Relaxed structures: TaVO5

In TaVO5, every O atom was replaced by S or Se. Each began in the structure of TaVO5, and the atoms and the lattice relaxed within its symmetry.

TaVO5 (Pm), unstable to distortion according to a learned potential, relaxed in LDA (Quantum ESPRESSO):
{"group": "Pm", "cell": {"a": 3.738, "b": 3.598, "c": 6.287, "beta": 100.6}, "sites": [["O", "1a", 0.1976, 0, 0.8605], ["O", "1a", 0.6097, 0, 0.5005], ["O", "1a", 0.7702, 0, 0.1089], ["O", "1b", 0.2425, 0.5, 0.2699], ["O", "1b", 0.6717, 0.5, 0.7957], ["Ta", "1a", 0.3091, 0, 0.1936], ["V", "1a", 0.6991, 0, 0.7709]]}

TaVS5 (Pm), unstable to distortion according to a learned potential, relaxed in LDA (Quantum ESPRESSO):
{"group": "Pm", "cell": {"a": 4.53, "b": 4.114, "c": 7.274, "beta": 91.81}, "sites": [["S", "1a", 0.2603, 0, 0.1164], ["S", "1a", 0.5463, 0, 0.5101], ["S", "1a", 0.7366, 0, 0.9104], ["S", "1b", 0.066, 0.5, 0.6785], ["S", "1b", 0.9087, 0.5, 0.2744], ["Ta", "1a", 0.2563, 0, 0.7759], ["V", "1a", 0.7259, 0, 0.2344]]}
